Relaxed structures: Pb3HfSn2O9

In Pb3HfSn2O9, every Sn atom was replaced by Zr or Nb. Each began in the structure of Pb3HfSn2O9, and the atoms and the lattice relaxed within its symmetry.

Pb3HfNb2O9 (Cmmm), relaxed in PBE (VASP):
{"group": "Cmmm", "cell": {"a": 5.807, "b": 17.427, "c": 4.106}, "sites": [["Hf", "2c", 0, 0.5, 0.5], ["Nb", "4j", 0, 0.1695, 0.5], ["O", "2b", 0, 0.5, 0], ["O", "4f", 0.25, 0.25, 0.5], ["O", "4i", 0, 0.1677, 0], ["O", "8q", 0.2483, 0.0856, 0.5], ["Pb", "2a", 0, 0, 0], ["Pb", "4i", 0, 0.3366, 0]]}
